Relaxed structures: TiV2Rh9

In TiV2Rh9, every V atom was replaced by Zr, Sb or Hf. Each began in the structure of TiV2Rh9, and the atoms and the lattice relaxed within its symmetry.

TiV2Rh9 (P-3m1), relaxed in GAM (VASP):
{"group": "P-3m1", "cell": {"a": 5.417, "c": 6.635}, "sites": [["Rh", "3e", 0, 0.5, 0], ["Rh", "6i", 0.1678, 0.3356, 0.336], ["Ti", "1a", 0, 0, 0], ["V", "2d", "1/3", "2/3", 0.6679]]}

TiV2Rh9 (P-3m1), relaxed in r2SCAN+SOC (our DFT code):
{"group": "P-3m1", "cell": {"a": 5.358, "c": 6.563}, "sites": [["Rh", "3e", 0, 0.5, 0], ["Rh", "6i", 0.168, 0.3361, 0.3364], ["Ti", "1a", 0, 0, 0], ["V", "2d", "1/3", "2/3", 0.6684]]}

Zr2TiRh9 (P-3m1), relaxed in PBEsol (our DFT code):
{"group": "P-3m1", "cell": {"a": 5.477, "c": 6.7}, "sites": [["Rh", "3e", 0, 0.5, 0], ["Rh", "6i", 0.1641, 0.3283, 0.3269], ["Ti", "1a", 0, 0, 0], ["Zr", "2d", "1/3", "2/3", 0.6621]]}

Zr2TiRh9 (P-3m1), relaxed in GAM (VASP):
{"group": "P-3m1", "cell": {"a": 5.577, "c": 6.822}, "sites": [["Rh", "3e", 0, 0.5, 0], ["Rh", "6i", 0.1644, 0.3288, 0.3277], ["Ti", "1a", 0, 0, 0], ["Zr", "2d", "1/3", "2/3", 0.6623]]}

Zr2TiRh9 (P-3m1), relaxed in r2SCAN+SOC (our DFT code):
{"group": "P-3m1", "cell": {"a": 5.51, "c": 6.742}, "sites": [["Rh", "3e", 0, 0.5, 0], ["Rh", "6i", 0.164, 0.328, 0.3266], ["Ti", "1a", 0, 0, 0], ["Zr", "2d", "1/3", "2/3", 0.6617]]}

TiSb2Rh9 (P-3m1), relaxed in PBEsol (our DFT code):
{"group": "P-3m1", "cell": {"a": 5.475, "c": 6.704}, "sites": [["Rh", "3e", 0, 0.5, 0], ["Rh", "6i", 0.165, 0.3299, 0.3283], ["Sb", "2d", "1/3", "2/3", 0.672], ["Ti", "1a", 0, 0, 0]]}

TiSb2Rh9 (P-3m1), relaxed in GAM (VASP):
{"group": "P-3m1", "cell": {"a": 5.538, "c": 6.778}, "sites": [["Rh", "3e", 0, 0.5, 0], ["Rh", "6i", 0.166, 0.332, 0.3311], ["Sb", "2d", "1/3", "2/3", 0.6728], ["Ti", "1a", 0, 0, 0]]}

TiSb2Rh9 (P-3m1), relaxed in r2SCAN+SOC (our DFT code):
{"group": "P-3m1", "cell": {"a": 5.505, "c": 6.738}, "sites": [["Rh", "3e", 0, 0.5, 0], ["Rh", "6i", 0.165, 0.3301, 0.3284], ["Sb", "2d", "1/3", "2/3", 0.6737], ["Ti", "1a", 0, 0, 0]]}

Hf2TiRh9 (P-3m1), relaxed in PBEsol (our DFT code):
{"group": "P-3m1", "cell": {"a": 5.468, "c": 6.688}, "sites": [["Hf", "2d", "1/3", "2/3", 0.6626], ["Rh", "3e", 0, 0.5, 0], ["Rh", "6i", 0.1645, 0.329, 0.3278], ["Ti", "1a", 0, 0, 0]]}

Hf2TiRh9 (P-3m1), relaxed in GAM (VASP):
{"group": "P-3m1", "cell": {"a": 5.559, "c": 6.801}, "sites": [["Hf", "2d", "1/3", "2/3", 0.6627], ["Rh", "3e", 0, 0.5, 0], ["Rh", "6i", 0.1648, 0.3297, 0.3287], ["Ti", "1a", 0, 0, 0]]}

Hf2TiRh9 (P-3m1), relaxed in r2SCAN+SOC (our DFT code):
{"group": "P-3m1", "cell": {"a": 5.496, "c": 6.724}, "sites": [["Hf", "2d", "1/3", "2/3", 0.6623], ["Rh", "3e", 0, 0.5, 0], ["Rh", "6i", 0.1645, 0.329, 0.3278], ["Ti", "1a", 0, 0, 0]]}

Hf2TiRh9 (P-3m1), relaxed in HSE06 (our DFT code):
{"group": "P-3m1", "cell": {"a": 5.477, "c": 6.703}, "sites": [["Hf", "2d", "1/3", "2/3", 0.6625], ["Rh", "3e", 0, 0.5, 0], ["Rh", "6i", 0.1644, 0.3287, 0.3275], ["Ti", "1a", 0, 0, 0]]}

TiSb2Rh9 (P-3m1), held on the lattice of TiV2Rh9, relaxed in r2SCAN (our DFT code):
{"group": "P-3m1", "cell": {"a": 5.358, "c": 6.563}, "sites": [["Rh", "3e", 0, 0.5, 0], ["Rh", "6i", 0.1653, 0.3306, 0.3293], ["Sb", "2d", "1/3", "2/3", 0.6718], ["Ti", "1a", 0, 0, 0]]}

TiSb2Rh9 (P-3m1), held on the lattice of TiV2Rh9, relaxed in PBEsol (our DFT code):
{"group": "P-3m1", "cell": {"a": 5.33, "c": 6.528}, "sites": [["Rh", "3e", 0, 0.5, 0], ["Rh", "6i", 0.1652, 0.3304, 0.3291], ["Sb", "2d", "1/3", "2/3", 0.6706], ["Ti", "1a", 0, 0, 0]]}

TiSb2Rh9 (P-3m1), held on the lattice of TiV2Rh9, relaxed in GAM (VASP):
{"group": "P-3m1", "cell": {"a": 5.417, "c": 6.635}, "sites": [["Rh", "3e", 0, 0.5, 0], ["Rh", "6i", 0.166, 0.332, 0.3311], ["Sb", "2d", "1/3", "2/3", 0.6718], ["Ti", "1a", 0, 0, 0]]}

TiSb2Rh9 (P-3m1), held on the lattice of TiV2Rh9, relaxed in r2SCAN+SOC (our DFT code):
{"group": "P-3m1", "cell": {"a": 5.358, "c": 6.563}, "sites": [["Rh", "3e", 0, 0.5, 0], ["Rh", "6i", 0.1653, 0.3307, 0.3293], ["Sb", "2d", "1/3", "2/3", 0.6719], ["Ti", "1a", 0, 0, 0]]}
